Relaxed structures: In2Mn2O7

In In2Mn2O7, the spins of the Mn atoms were started parallel, alternating in sign from one plane of Mn to the next, or absent. Indices refer to the conventional cell of the ordered crystal (Fd-3m). The atoms, the lattice and the sizes of the moments relaxed in each state.

In2Mn2O7 (Fd-3m), spins ferromagnetic, relaxed in PBEsol (VASP):
{"group": "Fd-3m", "origin": 2, "cell": {"a": 9.713}, "sites": [["In", "16c", 0, 0, 0], ["Mn", "16d", 0, 0, 0.5], ["O", "8a", 0.125, 0.125, 0.125], ["O", "48f", 0.0797, 0.375, 0.875]]}

In2Mn2O7 (started in Fd-3m), spins alternating (001) planes, relaxed in PBEsol (VASP):
{"group": "I4_1/amd", "origin": 2, "cell": {"a": 6.871, "c": 9.699}, "sites": [["In", "8d", 0, 0, 0.5], ["Mn", "8c", 0, 0, 0], ["O", "4b", 0, 0.25, 0.375], ["O", "8e", 0, 0.25, 0.0798], ["O", "16g", 0.2041, 0.0459, 0.875]]}

In2Mn2O7 (Fd-3m), no spin, relaxed in PBEsol (VASP):
{"group": "Fd-3m", "origin": 2, "cell": {"a": 9.687}, "sites": [["In", "16c", 0, 0, 0], ["Mn", "16d", 0, 0, 0.5], ["O", "8a", 0.125, 0.125, 0.125], ["O", "48f", 0.0735, 0.375, 0.875]]}
